Relaxed structures: In4Ga2PNAs4

The amount of S in In4Ga2PNAs4 was varied, by putting it in place of one As atom (site 2 of 2) in cells of 24 and 12 atoms. In each cell the atoms and the lattice relaxed.

S substituting for As (site 2 of 2) in In4Ga2PNAs4 (C222), 12.5% S, relaxed in PBE (VASP):
24
Lattice="0.0204 -8.2316 0.0052 -8.2085 0.0204 0.0085 2.0561 2.0584 -8.7113" pbc="T T T"
Ga 2.018 -6.102 -8.693
Ga -6.074 -2.106 -8.698
As -6.154 0.021 -7.361
As -2.045 -4.11 -7.306
S -2.051 0.01 -7.285
As -6.142 -4.092 -7.231
In -4.071 -4.316 -5.62
In -0.007 -3.909 -5.625
In 0.055 -0.187 -5.621
In -4.146 0.214 -5.624
N -4.07 -6.177 -4.356
P -4.067 -2.041 -4.363
N -0.004 -2.039 -4.378
P -0.005 -6.17 -4.328
In -1.824 -2.067 -3.068
In -6.349 -2.007 -3.093
In -5.918 -6.186 -3.05
In -2.261 -6.161 -3.028
As -6.133 -4.073 -1.452
As -2.014 -4.094 -1.367
As -6.177 0.003 -1.364
As -2.061 -0.018 -1.423
Ga -4.113 -4.075 -0.02
Ga -4.084 -0.029 -0.013

S substituting for As (site 2 of 2) in In4Ga2PNAs4 (C222), 25% S, relaxed in PBE (VASP):
12
Lattice="4.0708 4.095 0 4.1145 -4.1386 0 2.0354 2.0475 -8.7504" pbc="T T T"
As 6.117 4.084 -7.361
S 6.139 -0.033 -7.336
In 4.065 0.181 -5.638
In 4.099 3.892 -5.638
P 4.104 -2.08 -4.374
N 4.082 2.037 -4.404
In 2.258 2.033 -3.084
In 5.905 2.04 -3.084
As 2.046 -0.011 -1.384
As 6.139 -0.033 -1.428
Ga 4.088 -4.096 -0.01
Ga 4.119 -0.064 -0.01
